Crystal record: In2Ga3AuBi6 (P3m1)

In2Ga3AuBi6 was derived from In2Ga3AlSb6 (P3m1; itself made from GaSb by substitution) by replacing Al by Au, then replacing Sb by Bi.

How was it computed?
We optimised the atoms and lattice with plane-wave LDA in GPAW, keeping the symmetry. For comparison we relaxed it with the machine-learned potential PET-OMAD-S.

Computing times, on virtual CPUs of a shared server
Method | k-points | One run
LDA (GPAW) | 9×9×2 | 2.7 min on 8 CPUs
r2SCAN (VASP) | 9×9×2 | not given
PET-OMAD-S | n/a | under 1 s on 1 CPU
One run is the wall time to compute the 12-atom cell from scratch, at fixed geometry with those k-points, plus any analysis of its bands, orbitals and charges, which differs between methods.

The density of states is a broadened average over interpolated bands, and can be 20% or more from the value at the Fermi level itself.

Where are the atoms?
The crystal is trigonal (P3m1). Its primitive cell in extended XYZ format, in Å:
12
Lattice="4.4805 0 0 -2.2403 -3.8802 0 0 0 -22.3626" pbc="T T T"
Au 0 0 -11.232
Ga 0 0 -0.066
Ga 0 -2.587 -14.847
Ga 0 -2.587 -3.648
In 2.24 -1.293 -18.703
In 2.24 -1.293 -7.509
Bi 2.24 -1.293 -21.561
Bi 0 -2.587 -17.56
Bi 0 0 -13.968
Bi 2.24 -1.293 -10.368
Bi 0 -2.587 -6.346
Bi 0 0 -2.777

What does the calculation predict?
Property | LDA | PET-OMAD-S
Formation energy (eV/atom) | 0.088 | 0.121
Volume per atom (Å³) | 32.40 | 33.67
Bulk modulus (GPa) | n/a | 39
Density of states within 0.4 eV of E_F (states/eV per atom) | 0.31 | n/a

It has no band gap in LDA.

What is known of its stability?
At 0 K, PET-OMAD-S finds no imaginary vibration in a supercell of 48 atoms. In LDA it is unstable against its elements.